Relaxed structures: Sn2GeSi5

In Sn2GeSi5, one Si atom in 20 (site 3 of 3) was replaced by Ga, As or Sb. All runs used one cell of 32 atoms, in which the atoms and the lattice relaxed.

Sn2GeSi5 (Cmm2), relaxed in PBEsol (GPAW):
{"group": "Cmm2", "cell": {"a": 8.077, "b": 8.104, "c": 5.764}, "sites": [["Ge", "2a", 0, 0, 0.976], ["Si", "2b", 0, 0.5, 0.9748], ["Si", "4c", 0.25, 0.25, 0.5242], ["Si", "4e", 0, 0.2526, 0.7477], ["Sn", "4d", 0.2473, 0.5, 0.2527]]}

Ga substituting for Si (site 3 of 3) in Sn2GeSi5 (Cmm2), 1 in 20, relaxed in PBEsol (GPAW):
{"group": "Fmm2", "cell": {"a": 16.125, "b": 16.223, "c": 11.586}, "sites": [["Ga", "4a", 0, 0, 0.2676], ["Ge", "8c", 0, 0.2489, 0.7621], ["Ge", "8d", 0.2492, 0, 0.26], ["Si", "4a", 0, 0, 0.7625], ["Si", "8b", 0.25, 0.25, 0.2634], ["Si", "8c", 0, 0.123, 0.8757], ["Si", "8c", 0, 0.127, 0.3784], ["Si", "16e", 0.125, 0.1264, 0.4888], ["Si", "16e", 0.1256, 0.1243, 0.9868], ["Si", "16e", 0.2495, 0.1261, 0.3754], ["Sn", "8d", 0.1216, 0, 0.1223], ["Sn", "8d", 0.1234, 0, 0.6224], ["Sn", "16e", 0.1268, 0.2488, 0.1243]]}

As substituting for Si (site 3 of 3) in Sn2GeSi5 (Cmm2), 1 in 20, relaxed in PBEsol (GPAW):
{"group": "Fmm2", "cell": {"a": 16.128, "b": 16.355, "c": 11.5}, "sites": [["As", "4a", 0, 0, 0.2631], ["Ge", "8c", 0, 0.2484, 0.7622], ["Ge", "8d", 0.2493, 0, 0.765], ["Si", "4a", 0, 0, 0.7632], ["Si", "8b", 0.25, 0.25, 0.2632], ["Si", "8c", 0, 0.1227, 0.8753], ["Si", "8c", 0, 0.128, 0.3782], ["Si", "16e", 0.1244, 0.1263, 0.9874], ["Si", "16e", 0.1255, 0.1249, 0.4883], ["Si", "16e", 0.2498, 0.127, 0.8761], ["Sn", "8d", 0.1237, 0, 0.6231], ["Sn", "8d", 0.1284, 0, 0.1192], ["Sn", "16e", 0.1263, 0.2497, 0.6235]]}

Sb substituting for Si (site 3 of 3) in Sn2GeSi5 (Cmm2), 1 in 20, relaxed in PBEsol (GPAW):
{"group": "Fmm2", "cell": {"a": 16.253, "b": 16.331, "c": 11.544}, "sites": [["Ge", "8c", 0, 0.2468, 0.7614], ["Ge", "8d", 0.2475, 0, 0.765], ["Sb", "4a", 0, 0, 0.2607], ["Si", "4a", 0, 0, 0.7629], ["Si", "8b", 0.25, 0.25, 0.2629], ["Si", "8c", 0, 0.122, 0.876], ["Si", "8c", 0, 0.1337, 0.3859], ["Si", "16e", 0.1253, 0.1273, 0.985], ["Si", "16e", 0.1266, 0.1258, 0.49], ["Si", "16e", 0.2498, 0.1276, 0.3756], ["Sn", "8d", 0.1227, 0, 0.6236], ["Sn", "8d", 0.1354, 0, 0.1126], ["Sn", "16e", 0.1269, 0.2495, 0.1248]]}
